Computed properties of BeCdSn2Sb2As2 (Fmm2)

This crystal was modelled from BeCdSn2As4 (I-42m) by replacing 50% of the As by Sb in an ordered pattern.

How was it computed?
Our DFT code relaxed the cell in r2SCAN, with our DFT code's soft PAW datasets, plane waves to 500 eV, Gaussian smearing of 0.1 eV. A copy was also relaxed with the hybrid HSE06 (our DFT code) and PBEsol (our DFT code).

Computing times, on virtual CPUs of a shared AMD EPYC server
Method | k-points | One run
r2SCAN (our DFT code) | 8×8×8 | 3.5 min on 1 CPU
r2SCAN (VASP) | 8×8×8 | not given
PBEsol (our DFT code) | 8×8×8 | 2.7 min on 1 CPU
revTPSS (VASP) | 8×8×8 | not given
MGGAC (VASP) | 8×8×8 | not given
HSE06 (our DFT code) | 8×8×8 | 98 s on 16 CPUs
One run is the wall time to compute the 8-atom cell from scratch, at fixed geometry with those k-points, plus any analysis of its bands, orbitals and charges, which differs between methods.

HSE06 tends to make a metal's bands too wide and its moments too large, so a GGA is often nearer to measurement. The density of states is a broadened average over interpolated bands, and can be 20% or more from the value at the Fermi level itself.

Where are the atoms?
The crystal is orthorhombic (Fmm2). Its primitive cell in JSON:
{"lattice_angstrom": [[-3.0674, 3.0674, 5.9783], [3.0674, -3.0674, 5.9783], [3.0638, 3.0638, -5.9783]], "species": ["Be", "As", "As", "Sb", "Sb", "Cd", "Sn", "Sn"], "fractional": [[0.0135, 0.0135, 0.0], [0.8842, 0.3368, 0.0], [0.3368, 0.8842, 0.0], [0.6643, 0.6643, 0.5509], [0.1133, 0.1133, 0.4491], [0.5057, 0.5057, 0.0], [0.2411, 0.7411, 0.5], [0.7411, 0.2411, 0.5]]}

What does the calculation predict?
Property | Method and value
Formation energy (eV/atom) | r2SCAN gives −0.110, HSE06 gives −0.115, PBEsol gives −0.024
Volume per atom (Å³) | r2SCAN gives 28.09, HSE06 gives 27.94, PBEsol gives 27.58
Bulk modulus (GPa) | PBEsol gives 53
Density of states within 0.4 eV of E_F (states/eV per atom) | r2SCAN gives 0.10, HSE06 gives 0.05, PBEsol gives 0.13

It has no band gap in r2SCAN, and the states at the Fermi level are mainly Sb p and As p. It has none in HSE06 either.

What is known of its stability?
At 0 K, r2SCAN finds no imaginary vibration at the zone centre. Its r2SCAN energy of mixing from BeCdSn2As4 and BeCdSn2Sb4 in the I-42m structure is +26 meV/atom.